Relaxed structures: PbSn2Se2Te

In PbSn2Se2Te, one Sn atom in 8 was replaced by Au or Bi. All runs used one cell of 24 atoms, in which the atoms and the lattice relaxed.

PbSn2Se2Te (P21), relaxed in r2SCAN:
{"group": "P2_1", "cell": {"a": 6.444, "b": 6.382, "c": 9.857, "beta": 109.01}, "sites": [["Pb", "2a", 0.2477, 0.499, 0.999], ["Se", "2a", 0.0394, 0.5269, 0.6687], ["Se", "2a", 0.3747, 0.5276, 0.3329], ["Sn", "2a", 0.0471, 0.9634, 0.6625], ["Sn", "2a", 0.3873, 0.9634, 0.3375], ["Te", "2a", 0.2555, 0.0079, 0.9982]]}

PbSn2Se2Te (P21), relaxed in PBEsol:
{"group": "P2_1", "cell": {"a": 6.205, "b": 6.199, "c": 9.665, "beta": 108.4}, "sites": [["Pb", "2a", 0.2515, 0.4999, 0.9991], ["Se", "2a", 0.0655, 0.5159, 0.6638], ["Se", "2a", 0.4075, 0.5163, 0.3368], ["Sn", "2a", 0.0556, 0.9746, 0.6569], ["Sn", "2a", 0.4032, 0.9743, 0.3431], ["Te", "2a", 0.2498, 0.0072, 0.9989]]}

PbSn2Se2Te (P21), relaxed in HSE06:
{"group": "P2_1", "cell": {"a": 6.413, "b": 6.363, "c": 9.838, "beta": 108.85}, "sites": [["Pb", "2a", 0.2478, 0.0005, 0.0007], ["Se", "2a", 0.0433, 0.9743, 0.6675], ["Se", "2a", 0.3739, 0.9744, 0.3316], ["Sn", "2a", 0.0484, 0.5347, 0.662], ["Sn", "2a", 0.3845, 0.5348, 0.3367], ["Te", "2a", 0.2545, 0.4931, 0.0002]]}

Au substituting for Sn in PbSn2Se2Te (P21), 1 in 8, relaxed in r2SCAN:
24
Lattice="0.0403 6.4517 6.4277 -0.2008 -6.4035 6.3783 9.1303 -3.039 -0.1303" pbc="T T T"
Se 6.029 -1.798 2.867
Te -0.016 -1.682 3.122
Se 3.031 1.369 3.126
Pb 0.008 1.585 3.163
Sn 5.895 -4.525 3.265
Sn 3.064 -1.377 3.376
Se 5.926 -4.448 6.107
Se 6.08 1.971 6.083
Se 3.036 -1.395 6.175
Te -0.149 -4.803 6.313
Pb 8.919 -4.658 6.278
Sn 3.054 1.357 6.339
Te -0.015 1.622 6.316
Pb 9.081 1.759 6.256
Se 3.089 4.932 6.42
Sn 5.713 -8.157 6.46
Sn 5.892 -1.717 6.537
Sn 2.864 -5.062 6.699
Se 3.077 1.673 9.127
Se 5.97 -1.724 9.265
Pb 9.008 -1.481 9.419
Te -0.017 -1.642 9.538
Sn 6.005 -4.45 9.61
Au 2.961 -0.199 10.679

Au substituting for Sn in PbSn2Se2Te (P21), 1 in 8, relaxed in PBEsol:
24
Lattice="0.0079 6.2652 6.2645 -0.1062 -6.2231 6.2215 9.0026 -3.0402 -0.0828" pbc="T T T"
Se 5.991 -1.702 2.899
Se 3.111 1.396 3.047
Te -0.008 -1.585 3.074
Pb 0.037 1.59 3.072
Sn 5.808 -4.508 3.156
Sn 3.085 -1.404 3.198
Se 3.006 -1.498 6.011
Te 8.907 -7.734 6.083
Se 5.889 -4.515 6.073
Sn 3.047 1.346 6.13
Se 5.971 1.716 6.054
Pb 8.909 -4.626 6.182
Te -0.032 1.551 6.163
Pb 8.953 1.612 6.153
Sn 5.739 -7.939 6.254
Se 3.015 4.606 6.299
Sn 2.979 -4.812 6.416
Sn 5.822 -1.695 6.389
Se 2.99 1.662 8.955
Se 5.818 -1.658 9.177
Pb 8.806 -1.485 9.235
Te 0.217 -1.542 9.334
Sn 5.945 -4.453 9.362
Au 2.845 -0.299 10.418

Au substituting for Sn in PbSn2Se2Te (P21), 1 in 8, relaxed in HSE06:
24
Lattice="-0.0262 6.4313 6.4188 -0.18 -6.3892 6.3775 9.1504 -3.0929 -0.1608" pbc="T T T"
Se 6.023 -1.83 2.848
Pb 9.106 -1.531 3.001
Te -0.025 -1.672 3.121
Se 2.99 1.337 3.129
Sn 5.903 -4.558 3.227
Sn 3.031 -1.406 3.364
Se 5.952 -4.493 6.068
Se 6.045 1.923 6.062
Pb 8.957 -4.705 6.245
Se 3.031 -1.413 6.16
Pb 9.068 1.707 6.227
Te -0.123 -4.805 6.308
Sn 3.04 1.333 6.326
Te -0.035 1.604 6.314
Sn 5.762 -8.167 6.445
Se 3.04 4.921 6.399
Sn 5.908 -1.77 6.486
Sn 2.891 -5.056 6.723
Se 3.039 1.663 9.109
Se 5.971 -1.772 9.222
Pb 8.962 -1.556 9.375
Te -0.08 -1.645 9.538
Sn 5.976 -4.493 9.591
Au 2.891 -0.225 10.641

Bi substituting for Sn in PbSn2Se2Te (P21), 1 in 8, relaxed in r2SCAN:
24
Lattice="-0.2205 6.3852 6.3227 0.5445 -6.4942 6.4367 9.6709 -3.7871 0.2709" pbc="T T T"
Sn 6.525 -2.355 0.571
Se 3.115 1.369 2.994
Te 0.23 -1.682 3.142
Se 6.651 -2.531 3.344
Pb 9.636 -2.241 3.442
Sn 3.285 -1.339 3.454
Sn 6.663 -5.226 3.645
Se 3.2 -1.359 6.217
Pb -0.116 4.828 6.307
Se 6.66 -5.143 6.447
Pb 0.259 -1.601 6.384
Se 6.286 1.3 6.414
Te 10.025 -8.611 6.647
Te 9.635 -2.171 6.592
Sn 3.422 1.317 6.639
Sn 3.785 -5.096 6.657
Sn 6.671 -2.403 6.907
Se 3.327 1.118 9.411
Se 6.798 -2.574 9.712
Te 9.967 -5.501 9.797
Pb 9.807 -2.335 9.822
Bi 3.593 -1.583 9.809
Sn 6.822 -5.283 10.032
Se 3.374 -1.441 12.55

Bi substituting for Sn in PbSn2Se2Te (P21), 1 in 8, relaxed in PBEsol:
24
Lattice="-0.0992 6.1977 6.1603 0.115 -6.2123 6.1747 9.269 -3.2596 0.0149" pbc="T T T"
Se 6.127 -1.746 3.039
Se 3.091 1.443 3.029
Te 9.294 -4.796 3.087
Pb -0.018 1.572 3.091
Sn 6.139 -4.631 3.201
Sn 3.205 -1.502 3.217
Se 6.193 -4.665 6.112
Se 3.131 -1.532 6.131
Se 6.081 1.542 6.104
Se 3.017 4.674 6.074
Pb 9.291 -4.831 6.182
Te 0.091 -4.655 6.165
Pb 9.172 1.373 6.186
Te -0.014 1.551 6.156
Sn 6.231 -7.994 6.292
Sn 3.278 -4.834 6.264
Sn 6.126 -1.794 6.271
Sn 3.168 1.354 6.258
Se 6.132 -1.775 9.202
Te 0.04 -1.538 9.239
Se 3.062 1.372 9.196
Pb 9.251 -1.686 9.273
Sn 6.138 -4.659 9.367
Bi 3.189 -1.535 9.355

Bi substituting for Sn in PbSn2Se2Te (P21), 1 in 8, relaxed in HSE06:
24
Lattice="-0.1916 6.4045 6.3336 0.3167 -6.4248 6.3525 9.5086 -3.5889 0.098" pbc="T T T"
Sn 6.372 -2.155 0.337
Se 3.127 1.316 3.007
Se 6.429 -2.238 3.14
Te 0.128 -1.634 3.136
Pb 9.473 -2.021 3.258
Sn 3.205 -1.432 3.446
Sn 6.404 -4.956 3.451
Se 3.126 -1.365 6.238
Se 2.866 5.041 6.161
Se 6.416 -4.912 6.269
Se 6.168 1.506 6.269
Pb -0.127 4.837 6.324
Te 9.681 -8.367 6.404
Te 9.429 -1.951 6.395
Pb 0.143 -1.574 6.354
Sn 3.26 1.35 6.525
Sn 3.516 -5.048 6.565
Sn 6.426 -2.164 6.63
Se 3.153 1.265 9.347
Se 6.453 -2.264 9.465
Te 0.194 -1.623 9.482
Pb 9.513 -2.049 9.598
Sn 6.512 -4.99 9.791
Bi 3.422 -1.46 9.763
